Relaxed structures: GeSiO4

A uniaxial stress strained GeSiO4 along [010]. Positive strain is tensile. Indices refer to the conventional cell of the ordered crystal (Cmmm). On the tetragonal axes of the simpler crystal in which Si and Ge aren't told apart, [010] is of the type <110>. The atoms and the rest of the lattice relaxed, so that the only stress is the imposed one.

GeSiO4 (Cmmm), +1% uniaxial strain along [010], relaxed in PBE (VASP):
{"group": "Cmmm", "cell": {"a": 6.134, "b": 6.264, "c": 2.793}, "sites": [["Ge", "2c", 0, 0.5, 0.5], ["O", "4g", 0.2023, 0.5, 0], ["O", "4j", 0, 0.1839, 0.5], ["Si", "2a", 0, 0, 0]]}

GeSiO4 (Cmmm), +2% uniaxial strain along [010], relaxed in PBE (VASP):
{"group": "Cmmm", "cell": {"a": 6.143, "b": 6.326, "c": 2.786}, "sites": [["Ge", "2c", 0, 0.5, 0.5], ["O", "4g", 0.2018, 0.5, 0], ["O", "4j", 0, 0.183, 0.5], ["Si", "2a", 0, 0, 0]]}

GeSiO4 (Cmmm), +3% uniaxial strain along [010], relaxed in PBE (VASP):
{"group": "Cmmm", "cell": {"a": 6.152, "b": 6.388, "c": 2.779}, "sites": [["Ge", "2c", 0, 0.5, 0.5], ["O", "4g", 0.2013, 0.5, 0], ["O", "4j", 0, 0.182, 0.5], ["Si", "2a", 0, 0, 0]]}

GeSiO4 (Cmmm), +3% uniaxial strain along [010], other dimensions held, relaxed in PBE (VASP):
{"group": "Cmmm", "cell": {"a": 6.126, "b": 6.388, "c": 2.801}, "sites": [["Ge", "2c", 0, 0.5, 0.5], ["O", "4g", 0.2015, 0.5, 0], ["O", "4j", 0, 0.1822, 0.5], ["Si", "2a", 0, 0, 0]]}
